Relaxed structures: Na3HgF6

In Na3HgF6, every Hg atom was replaced by Zn or Cd. Each began in the structure of Na3HgF6, and the atoms and the lattice relaxed within its symmetry.

Na3HgF6 (R3), relaxed in BEEF-vdW (VASP):
{"group": "R3", "cell": {"a": 5.879, "c": 15.573}, "sites": [["F", "9b", 0.0382, 0.3528, 0.7715], ["F", "9b", 0.0412, 0.6702, 0.2739], ["Hg", "3a", 0, 0, 0.7025], ["Na", "3a", 0, 0, 0.0003], ["Na", "3a", 0, 0, 0.2096], ["Na", "3a", 0, 0, 0.4958]]}

Na3HgF6 (R3), relaxed in r2SCAN+SOC (our DFT code):
{"group": "R3", "cell": {"a": 5.731, "c": 15.023}, "sites": [["F", "9b", 0.007, 0.7124, 0.3923], ["F", "9b", 0.019, 0.3754, 0.5616], ["Hg", "3a", 0, 0, 0.2971], ["Na", "3a", 0, 0, 0.0006], ["Na", "3a", 0, 0, 0.5051], ["Na", "3a", 0, 0, 0.7912]]}

Na3ZnF6 (R3), relaxed in PBEsol (our DFT code):
{"group": "R3", "cell": {"a": 5.59, "c": 14.379}, "sites": [["F", "9b", 0.0281, 0.7399, 0.3849], ["F", "9b", 0.067, 0.3496, 0.8956], ["Na", "3a", 0, 0, 0.0072], ["Na", "3a", 0, 0, 0.5141], ["Na", "3a", 0, 0, 0.7921], ["Zn", "3a", 0, 0, 0.3006]]}

Na3ZnF6 (R3), relaxed in BEEF-vdW (VASP):
{"group": "R3", "cell": {"a": 5.693, "c": 14.832}, "sites": [["F", "9b", 0.0144, 0.3928, 0.4368], ["F", "9b", 0.0671, 0.6889, 0.2807], ["Na", "3a", 0, 0, 0.2083], ["Na", "3a", 0, 0, 0.4884], ["Na", "3a", 0, 0, 0.9957], ["Zn", "3a", 0, 0, 0.6992]]}

Na3ZnF6 (R3), relaxed in r2SCAN+SOC (our DFT code):
{"group": "R3", "cell": {"a": 5.557, "c": 14.248}, "sites": [["F", "9b", 0.0154, 0.3996, 0.4381], ["F", "9b", 0.073, 0.6957, 0.2816], ["Na", "3a", 0, 0, 0.207], ["Na", "3a", 0, 0, 0.486], ["Na", "3a", 0, 0, 0.9927], ["Zn", "3a", 0, 0, 0.6995]]}

Na3ZnF6 (R3), relaxed in HSE06 (our DFT code):
{"group": "R3", "cell": {"a": 5.602, "c": 14.522}, "sites": [["F", "9b", 0.016, 0.3977, 0.4369], ["F", "9b", 0.0717, 0.6924, 0.2815], ["Na", "3a", 0, 0, 0.2079], ["Na", "3a", 0, 0, 0.4873], ["Na", "3a", 0, 0, 0.9945], ["Zn", "3a", 0, 0, 0.6992]]}

Na3CdF6 (R3), relaxed in PBEsol (our DFT code):
{"group": "R3", "cell": {"a": 5.727, "c": 15.037}, "sites": [["Cd", "3a", 0, 0, 0.7015], ["F", "9b", 0.0448, 0.3436, 0.7716], ["F", "9b", 0.0516, 0.6769, 0.2758], ["Na", "3a", 0, 0, 0.2093], ["Na", "3a", 0, 0, 0.4928], ["Na", "3a", 0, 0, 0.9986]]}

Na3CdF6 (R3), relaxed in BEEF-vdW (VASP):
{"group": "R3", "cell": {"a": 5.847, "c": 15.475}, "sites": [["Cd", "3a", 0, 0, 0.2979], ["F", "9b", 0.0058, 0.7121, 0.3918], ["F", "9b", 0.0142, 0.3729, 0.5621], ["Na", "3a", 0, 0, 0.0002], ["Na", "3a", 0, 0, 0.5052], ["Na", "3a", 0, 0, 0.7906]]}

Na3CdF6 (R3), relaxed in r2SCAN+SOC (our DFT code):
{"group": "R3", "cell": {"a": 5.698, "c": 14.916}, "sites": [["Cd", "3a", 0, 0, 0.298], ["F", "9b", 0.0096, 0.7167, 0.3914], ["F", "9b", 0.0131, 0.3774, 0.5616], ["Na", "3a", 0, 0, 0.001], ["Na", "3a", 0, 0, 0.5065], ["Na", "3a", 0, 0, 0.7914]]}

Na3CdF6 (R3), relaxed in HSE06 (our DFT code):
{"group": "R3", "cell": {"a": 5.74, "c": 15.152}, "sites": [["Cd", "3a", 0, 0, 0.2986], ["F", "9b", 0.0093, 0.3758, 0.5623], ["F", "9b", 0.01, 0.7182, 0.3906], ["Na", "3a", 0, 0, 0.0008], ["Na", "3a", 0, 0, 0.5065], ["Na", "3a", 0, 0, 0.7913]]}

Na3ZnF6 (R3), held on the lattice of Na3HgF6, relaxed in r2SCAN (our DFT code):
{"group": "R3", "cell": {"a": 5.731, "c": 15.042}, "sites": [["F", "9b", 0.0256, 0.7431, 0.384], ["F", "9b", 0.0705, 0.3549, 0.8994], ["Na", "3a", 0, 0, 0.0023], ["Na", "3a", 0, 0, 0.5103], ["Na", "3a", 0, 0, 0.7904], ["Zn", "3a", 0, 0, 0.3023]]}

Na3ZnF6 (R3), held on the lattice of Na3HgF6, relaxed in PBEsol (our DFT code):
{"group": "R3", "cell": {"a": 5.761, "c": 15.178}, "sites": [["F", "9b", 0.023, 0.4043, 0.4332], ["F", "9b", 0.0763, 0.6906, 0.2826], ["Na", "3a", 0, 0, 0.2116], ["Na", "3a", 0, 0, 0.4896], ["Na", "3a", 0, 0, 0.9983], ["Zn", "3a", 0, 0, 0.6973]]}

Na3ZnF6 (R3), held on the lattice of Na3HgF6, relaxed in BEEF-vdW (VASP):
{"group": "R3", "cell": {"a": 5.879, "c": 15.575}, "sites": [["F", "9b", 0.019, 0.7368, 0.3852], ["F", "9b", 0.0625, 0.3536, 0.8999], ["Na", "3a", 0, 0, 0.0009], ["Na", "3a", 0, 0, 0.5089], ["Na", "3a", 0, 0, 0.7882], ["Zn", "3a", 0, 0, 0.3023]]}

Na3ZnF6 (R3), held on the lattice of Na3HgF6, relaxed in r2SCAN+SOC (our DFT code):
{"group": "R3", "cell": {"a": 5.731, "c": 15.023}, "sites": [["F", "9b", 0.0257, 0.7432, 0.3841], ["F", "9b", 0.0706, 0.3548, 0.8993], ["Na", "3a", 0, 0, 0.0025], ["Na", "3a", 0, 0, 0.5104], ["Na", "3a", 0, 0, 0.7905], ["Zn", "3a", 0, 0, 0.3023]]}

Na3ZnF6 (R3), held on the lattice of Na3HgF6, relaxed in HSE06 (our DFT code):
{"group": "R3", "cell": {"a": 5.77, "c": 15.27}, "sites": [["F", "9b", 0.022, 0.7413, 0.3844], ["F", "9b", 0.0683, 0.3556, 0.9005], ["Na", "3a", 0, 0, 0.0008], ["Na", "3a", 0, 0, 0.5096], ["Na", "3a", 0, 0, 0.7881], ["Zn", "3a", 0, 0, 0.3027]]}
